Relaxed structures: Ga3Al2N5

One point defect at a time was put into Ga3Al2N5: N vacancy (site 3 of 5); Ga vacancy (site 1 of 3); Al-on-Ga antisite (site 3 of 3). The perfect cell has 30 atoms. Its lattice was held, and the atoms relaxed.

A neutral N vacancy (site 3 of 5) in Ga3Al2N5 (Cm), 30-atom cell, spin-polarized, relaxed in PBEsol (Quantum ESPRESSO):
29
Lattice="-5.2189 -4.7237 0.0025 -5.2189 4.7237 0.0025 3.7988 0 -6.7086" pbc="T T T"
Ga -1.416 -1.577 -6.699
Ga -6.635 0.003 -6.696
Ga -1.437 1.575 -6.692
N 0.51 -1.572 -6.418
N -4.709 -0.002 -6.416
N 0.499 1.575 -6.419
Ga -4.251 -1.579 -5.37
Ga 0.968 0.004 -5.373
Ga -4.293 1.575 -5.318
N -2.322 -1.583 -4.962
N -7.541 0.009 -4.959
N -2.361 1.575 -4.957
Al -1.881 -3.149 -4
Al -1.9 0 -4.001
Al -1.9 3.149 -4.001
N -5.249 -1.579 -3.703
N -0.03 0.005 -3.705
Ga -4.734 -3.149 -2.678
Ga -4.771 0.054 -2.722
Ga -4.771 3.095 -2.722
N -2.79 -3.149 -2.34
N -2.826 0.006 -2.344
N -2.826 3.144 -2.344
Al -2.372 -1.569 -1.364
Al -7.591 -0.005 -1.361
Al -2.384 1.575 -1.363
N -5.737 -3.149 -1.008
N -5.738 -0.001 -1.004
N -5.738 3.15 -1.004

A neutral Ga vacancy (site 1 of 3) in Ga3Al2N5 (Cm), 30-atom cell, spin-polarized, relaxed in PBEsol (Quantum ESPRESSO):
29
Lattice="-5.2189 -4.7237 0.0025 -5.2189 4.7237 0.0025 3.7988 0 -6.7086" pbc="T T T"
Ga -1.425 -1.563 -6.676
Ga -1.425 4.712 -6.676
N 0.495 -1.58 -6.418
N -4.724 0.005 -6.416
N 0.692 1.575 -6.391
Ga -4.265 -1.56 -5.374
Ga 0.954 -0.014 -5.376
Ga -4.248 1.575 -5.39
N -2.341 -1.577 -4.963
N -7.56 0.003 -4.96
N -2.437 1.575 -4.8
Al -1.906 -3.149 -4.006
Al -1.885 -0.02 -4.006
Al -1.885 3.169 -4.006
N -5.244 -1.569 -3.705
N -0.025 -0.006 -3.708
N -5.257 1.575 -3.706
Ga -4.747 -3.149 -2.692
Ga -4.732 0.02 -2.679
Ga -4.732 3.129 -2.679
N -2.825 -3.149 -2.344
N -2.816 -0.006 -2.341
N -2.816 3.156 -2.341
Al -2.398 -1.591 -1.356
Al -7.617 0.016 -1.354
Al -2.372 1.575 -1.393
N -5.779 -0.132 -1.094
N -5.779 3.282 -1.094
N -5.728 -3.149 -1.008

A neutral Al-on-Ga antisite (site 3 of 3) in Ga3Al2N5 (Cm), 30-atom cell, relaxed in PBEsol (Quantum ESPRESSO):
30
Lattice="-5.2189 -4.7237 0.0025 -5.2189 4.7237 0.0025 3.7988 0 -6.7086" pbc="T T T"
Ga -1.417 -1.578 -6.692
Ga -6.636 0.004 -6.689
Ga -1.437 1.575 -6.687
N 0.516 -1.614 -6.399
N -4.703 0.039 -6.396
N 0.495 1.575 -6.418
Ga -4.257 -1.567 -5.375
Ga 0.962 -0.008 -5.377
Al -4.258 1.575 -5.373
N -2.345 -1.573 -4.968
N -7.564 -0.001 -4.966
N -2.396 1.575 -4.972
Al -1.89 -3.149 -4.01
Al -1.908 0.005 -4.007
Al -1.908 3.144 -4.007
N -5.258 -1.577 -3.704
N -0.039 0.002 -3.707
N -5.23 1.575 -3.743
Ga -4.738 -3.149 -2.683
Ga -4.742 0.004 -2.689
Ga -4.742 3.145 -2.689
N -2.805 -3.149 -2.342
N -2.813 -0.003 -2.334
N -2.813 3.152 -2.334
Al -2.374 -1.577 -1.353
Al -7.593 0.003 -1.351
Al -2.377 1.575 -1.358
N -5.737 -3.149 -1.006
N -5.732 -0.002 -1.006
N -5.732 3.151 -1.006
